Relaxed structures: HfTiNb2N4

Superlattices of HfTiNb2N4 and HfTiTa2N4 were built with (010) interfaces. Each has n planes of Nb and then n of Ta, and n was varied. Indices refer to the conventional cell of the ordered crystal (P2/m). On the hexagonal axes of the simpler crystal in which Ti and Hf aren't told apart, (010) is of the type {11-20}. Each stands free: its atoms and lattice relaxed, so the two kinds of layer share one in-plane lattice. The two pure crystals are given unstrained, in the same structure.

HfTiNb2N4 (P2/m), unstable to distortion according to a learned potential, relaxed in r2SCAN (VASP):
{"group": "P2/m", "cell": {"a": 5.365, "b": 3.096, "c": 5.432, "beta": 109.21}, "sites": [["Hf", "1f", 0, 0.5, 0.5], ["N", "2m", 0.2523, 0, 0.7393], ["N", "2n", 0.2602, 0.5, 0.2634], ["Nb", "1a", 0, 0, 0], ["Nb", "1e", 0.5, 0.5, 0], ["Ti", "1g", 0.5, 0, 0.5]]}

HfTiNb2N4 (P2/m), unstable to distortion according to a learned potential, relaxed in PBE (CP2K):
{"group": "P2/m", "cell": {"a": 5.373, "b": 3.103, "c": 5.44, "beta": 109.24}, "sites": [["Hf", "1f", 0, 0.5, 0.5], ["N", "2m", 0.2511, 0, 0.7394], ["N", "2n", 0.2589, 0.5, 0.2626], ["Nb", "1a", 0, 0, 0], ["Nb", "1e", 0.5, 0.5, 0], ["Ti", "1g", 0.5, 0, 0.5]]}

HfTiTaNbN4 (P2/m), 1 + 1 superlattice, unstable to distortion according to a learned potential, relaxed in PBEsol (VASP):
{"group": "P2/m", "cell": {"a": 5.33, "b": 3.086, "c": 5.384, "beta": 109.44}, "sites": [["Hf", "1f", 0, 0.5, 0.5], ["N", "2m", 0.2509, 0, 0.7452], ["N", "2n", 0.2543, 0.5, 0.2559], ["Nb", "1e", 0.5, 0.5, 0], ["Ta", "1a", 0, 0, 0], ["Ti", "1g", 0.5, 0, 0.5]]}

HfTiTaNbN4 (P2/m), 1 + 1 superlattice, unstable to distortion according to a learned potential, relaxed in PBE (CP2K):
{"group": "P2/m", "cell": {"a": 5.365, "b": 3.109, "c": 5.428, "beta": 109.43}, "sites": [["Hf", "1f", 0, 0.5, 0.5], ["N", "2m", 0.2465, 0, 0.7436], ["N", "2n", 0.25, 0.5, 0.2544], ["Nb", "1e", 0.5, 0.5, 0], ["Ta", "1a", 0, 0, 0], ["Ti", "1g", 0.5, 0, 0.5]]}

HfTiTaNbN4 (P2), 2 + 2 superlattice, unstable to distortion according to a learned potential, relaxed in PBEsol (VASP):
{"group": "P2", "cell": {"a": 5.331, "b": 6.183, "c": 5.372, "beta": 109.45}, "sites": [["Hf", "1b", 0, 0.2504, 0.5], ["Hf", "1b", 0, 0.7489, 0.5], ["N", "2e", 0.2538, 0.4979, 0.7425], ["N", "2e", 0.2543, 0.0021, 0.748], ["N", "2e", 0.2571, 0.2473, 0.2549], ["N", "2e", 0.2592, 0.7523, 0.2601], ["Nb", "1a", 0, 0.5026, 0], ["Nb", "1c", 0.5, 0.7467, 0], ["Ta", "1a", 0, 0.9954, 0], ["Ta", "1c", 0.5, 0.254, 0], ["Ti", "1d", 0.5, 0.5029, 0.5], ["Ti", "1d", 0.5, 0.9998, 0.5]]}

HfTiTaNbN4 (P2), 2 + 2 superlattice, unstable to distortion according to a learned potential, relaxed in PBE (CP2K):
{"group": "P2", "cell": {"a": 5.363, "b": 6.229, "c": 5.416, "beta": 109.46}, "sites": [["Hf", "1b", 0, 0.2501, 0.5], ["Hf", "1b", 0, 0.7486, 0.5], ["N", "2e", 0.2517, 0.0034, 0.7482], ["N", "2e", 0.252, 0.4964, 0.7404], ["N", "2e", 0.2544, 0.2456, 0.2521], ["N", "2e", 0.2583, 0.7537, 0.2618], ["Nb", "1a", 0, 0.5038, 0], ["Nb", "1c", 0.5, 0.746, 0], ["Ta", "1a", 0, 0.992, 0], ["Ta", "1c", 0.5, 0.2552, 0], ["Ti", "1d", 0.5, 0.0014, 0.5], ["Ti", "1d", 0.5, 0.5044, 0.5]]}

HfTiTa2N4 (P2/m), unstable to distortion according to a learned potential, relaxed in r2SCAN (VASP):
{"group": "P2/m", "cell": {"a": 5.365, "b": 3.1, "c": 5.412, "beta": 109.4}, "sites": [["Hf", "1f", 0, 0.5, 0.5], ["N", "2m", 0.2536, 0, 0.7467], ["N", "2n", 0.2566, 0.5, 0.2556], ["Ta", "1a", 0, 0, 0], ["Ta", "1e", 0.5, 0.5, 0], ["Ti", "1g", 0.5, 0, 0.5]]}

HfTiTa2N4 (P2/m), unstable to distortion according to a learned potential, relaxed in PBE (CP2K):
{"group": "P2/m", "cell": {"a": 5.365, "b": 3.103, "c": 5.404, "beta": 109.47}, "sites": [["Hf", "1f", 0, 0.5, 0.5], ["N", "2m", 0.2537, 0, 0.7496], ["N", "2n", 0.2544, 0.5, 0.252], ["Ta", "1a", 0, 0, 0], ["Ta", "1e", 0.5, 0.5, 0], ["Ti", "1g", 0.5, 0, 0.5]]}
